Relaxed structures: SnSi6C7

A uniaxial stress strained SnSi6C7 along [0001]. Positive strain is tensile. Indices refer to the conventional cell of the ordered crystal (R3m). The atoms and the rest of the lattice relaxed, so that the only stress is the imposed one.

SnSi6C7 (R3m), -2.4% uniaxial strain along [0001], relaxed in PBEsol (VASP):
{"group": "R3m", "cell": {"a": 3.158, "c": 52.987}, "sites": [["C", "3a", 0, 0, 0.0372], ["C", "3a", 0, 0, 0.2212], ["C", "3a", 0, 0, 0.3244], ["C", "3a", 0, 0, 0.4631], ["C", "3a", 0, 0, 0.6119], ["C", "3a", 0, 0, 0.75], ["C", "3a", 0, 0, 0.8425], ["Si", "3a", 0, 0, 0.0021], ["Si", "3a", 0, 0, 0.1869], ["Si", "3a", 0, 0, 0.2892], ["Si", "3a", 0, 0, 0.4279], ["Si", "3a", 0, 0, 0.7149], ["Si", "3a", 0, 0, 0.8074], ["Sn", "3a", 0, 0, 0.5714]]}

SnSi6C7 (R3m), -1.2% uniaxial strain along [0001], relaxed in PBEsol (VASP):
{"group": "R3m", "cell": {"a": 3.153, "c": 53.639}, "sites": [["C", "3a", 0, 0, 0.1576], ["C", "3a", 0, 0, 0.2501], ["C", "3a", 0, 0, 0.3881], ["C", "3a", 0, 0, 0.537], ["C", "3a", 0, 0, 0.6757], ["C", "3a", 0, 0, 0.779], ["C", "3a", 0, 0, 0.9629], ["Si", "3a", 0, 0, 0.1925], ["Si", "3a", 0, 0, 0.285], ["Si", "3a", 0, 0, 0.5721], ["Si", "3a", 0, 0, 0.7107], ["Si", "3a", 0, 0, 0.8131], ["Si", "3a", 0, 0, 0.9978], ["Sn", "3a", 0, 0, 0.4286]]}

SnSi6C7 (R3m), +1.2% uniaxial strain along [0001], relaxed in PBEsol (VASP):
{"group": "R3m", "cell": {"a": 3.145, "c": 54.942}, "sites": [["C", "3a", 0, 0, 0.1577], ["C", "3a", 0, 0, 0.2502], ["C", "3a", 0, 0, 0.3882], ["C", "3a", 0, 0, 0.5372], ["C", "3a", 0, 0, 0.6758], ["C", "3a", 0, 0, 0.7792], ["C", "3a", 0, 0, 0.963], ["Si", "3a", 0, 0, 0.1924], ["Si", "3a", 0, 0, 0.2848], ["Si", "3a", 0, 0, 0.5719], ["Si", "3a", 0, 0, 0.7105], ["Si", "3a", 0, 0, 0.8129], ["Si", "3a", 0, 0, 0.9976], ["Sn", "3a", 0, 0, 0.4285]]}

SnSi6C7 (R3m), +2.4% uniaxial strain along [0001], relaxed in PBEsol (VASP):
{"group": "R3m", "cell": {"a": 3.141, "c": 55.593}, "sites": [["C", "3a", 0, 0, 0.037], ["C", "3a", 0, 0, 0.2207], ["C", "3a", 0, 0, 0.3242], ["C", "3a", 0, 0, 0.4627], ["C", "3a", 0, 0, 0.6118], ["C", "3a", 0, 0, 0.7498], ["C", "3a", 0, 0, 0.8422], ["Si", "3a", 0, 0, 0.0024], ["Si", "3a", 0, 0, 0.1871], ["Si", "3a", 0, 0, 0.2896], ["Si", "3a", 0, 0, 0.4281], ["Si", "3a", 0, 0, 0.7152], ["Si", "3a", 0, 0, 0.8077], ["Sn", "3a", 0, 0, 0.5715]]}

SnSi6C7 (R3m), +2.4% uniaxial strain along [0001], other dimensions held, relaxed in PBEsol (VASP):
{"group": "R3m", "cell": {"a": 3.149, "c": 55.593}, "sites": [["C", "3a", 0, 0, 0.1578], ["C", "3a", 0, 0, 0.2502], ["C", "3a", 0, 0, 0.3882], ["C", "3a", 0, 0, 0.5372], ["C", "3a", 0, 0, 0.6758], ["C", "3a", 0, 0, 0.7793], ["C", "3a", 0, 0, 0.963], ["Si", "3a", 0, 0, 0.1923], ["Si", "3a", 0, 0, 0.2848], ["Si", "3a", 0, 0, 0.5719], ["Si", "3a", 0, 0, 0.7104], ["Si", "3a", 0, 0, 0.8129], ["Si", "3a", 0, 0, 0.9976], ["Sn", "3a", 0, 0, 0.4285]]}
